Orthorhombic SnSi2Ge3 from first principles

The starting structure is that of SiGe (F-43m), with 1/3 of the Si replaced by Sn in one ordered arrangement.

Method
PBEsol: plane-wave DFT (GPAW), gave the structure
HSE06@PBE: hybrid DFT (GPAW), at the PBEsol geometry
PET-OMat-S: machine-learned potential, relaxed for itself
GLLB-SC: DFT with a model potential (GPAW), at the PBEsol geometry

Computing times, on virtual CPUs of a shared server
Method | k-points | One run
PBEsol (GPAW) | 5×5×5 | 6.6 min on 2 CPUs
GLLB-SC (GPAW) | 5×5×5 | 5.5 min on 2 CPUs
HSE06@PBE (GPAW) | 3×3×3 | 2.9 min on 4 CPUs
PET-OMat-S | n/a | under 1 s on 1 CPU
One run is the wall time to compute the 12-atom cell from scratch, at fixed geometry with those k-points, plus any analysis of its bands, orbitals and charges, which differs between methods.

Structure
data_SnSi2Ge3
_symmetry_space_group_name_H-M 'C222'
_symmetry_Int_Tables_number 21
_cell_length_a 5.729
_cell_length_b 17.174
_cell_length_c 5.742
_cell_angle_alpha 90
_cell_angle_beta 90
_cell_angle_gamma 90
loop_
_atom_site_label
_atom_site_fract_x
_atom_site_fract_y
_atom_site_fract_z
Si1 0 0.3373 0
Si2 0 0 0
Si3 0 0.5 0.5
Ge1 0.2621 0.0787 0.2435
Ge2 0.25 0.75 0.2168
Sn1 0 0.167 0.5

Si has 4 Ge at 2.42 to 2.46 Å; Sn has 4 Ge at 2.59 Å.

Stability
At 0 K, PET-OMat-S finds no imaginary vibration in a supercell of 24 atoms. In PBEsol it is unstable against its elements.

Properties
Property | Method and value
Band gap (eV) | PBEsol gives 0.23, HSE06@PBE gives 0.79, GLLB-SC gives 0.63
Formation energy (eV/atom) | PBEsol gives 0.058, PET-OMat-S gives 0.066
Volume per atom (Å³) | PBEsol gives 23.54, PET-OMat-S gives 24.32
Bulk modulus (GPa) | PET-OMat-S gives 60
Harmonic-mean hole mass (m_e) | GLLB-SC gives 0.11